Crystal record: LaPt2Sn (R-3m)

LaPt2Sn was modelled from LaPt2Ga (R-3m) by replacing Ga by Sn.

How was it computed?
Our DFT code relaxed the cell in r2SCAN, with our DFT code's soft PAW datasets, plane waves to 500 eV, Gaussian smearing of 0.1 eV. A copy was also relaxed with PBEsol (our DFT code).

Computing times, on virtual CPUs of a shared AMD EPYC server
Method | k-points | One run
r2SCAN (our DFT code) | 10×10×10 | 36 s on 1 CPU
PBEsol (our DFT code) | 10×10×10 | 29 s on 1 CPU
r2SCAN+SOC (our DFT code) | 10×10×10 | 71 s on 1 CPU
HSE06 (our DFT code) | 8×8×8 | 42 s on 4 CPUs
One run is the wall time to compute the 4-atom cell from scratch, at fixed geometry with those k-points, plus any analysis of its bands, orbitals and charges, which differs between methods.

The plasma energy is the unscreened one, from the bands' slopes on the Fermi surface, which was sampled on a fine grid of its own, and not on the k-mesh. It is not the plasmon's energy, which is shifted by transitions between bands. Among metals that have been measured, Drude fits to optical data mostly come within 10% of such values for simple and noble metals. They are up to about 40% lower for transition metals and their compounds, and lower still for strongly correlated ones. The mean over directions is a root mean square, and can be far from the value in any one direction: here the values in the basal plane and along c differ by a factor of up to 1.7. Spin-orbit coupling can matter with Pt: in tests on metals with 5d elements, it lowered the plasma energy by 5% typically and 17% at most. The resistivity is only the part that phonons cause in a perfect, ordered crystal, by the Boltzmann equation with harmonic phonons and no thermal expansion. In tests, half of 74 compounds measured 1.1 to 2 times r2SCAN's value, or 1.2 to 2.1 times PBEsol's, in part from their defects. A quarter measured more, carbides often several times as much, and a few about a third less than was computed. Spin-orbit coupling is left out, and can matter with Pt: in tests with Ta, W, Re, Ir and Pt, leaving it out put the resistivity 4 to 36% low. The mean over directions is the inverse of the mean conductivity, and is near a polycrystal's value.

Where are the atoms?
{"space_group": "R-3m (No. 166, hexagonal axes)", "abc_angstrom": [4.567, 4.567, 15.099], "angles": [90, 90, 120], "sites": [["Sn", "3b", 0, 0, 0.5], ["La", "3a", 0, 0, 0], ["Pt", "6c", 0, 0, 0.21]]}

What does the calculation predict?
Formation energy (eV/atom): r2SCAN gives −0.987, PBEsol gives −0.885
Volume per atom (Å³): r2SCAN gives 22.73, PBEsol gives 22.00
Resistivity from phonons at 300 K (mean over directions), in μΩ cm: r2SCAN gives 19.3, PBEsol gives 20.4
Drude plasma energy (mean over directions), in eV: r2SCAN gives 5.46, PBEsol gives 5.53

It has no band gap in r2SCAN. It has none in HSE06 either. VdW-DF2 in the program VASP disagrees on the volume per atom, giving 25.06 Å³.

What is known of its stability?
At 0 K, r2SCAN finds no imaginary vibration in a supercell of 256 atoms.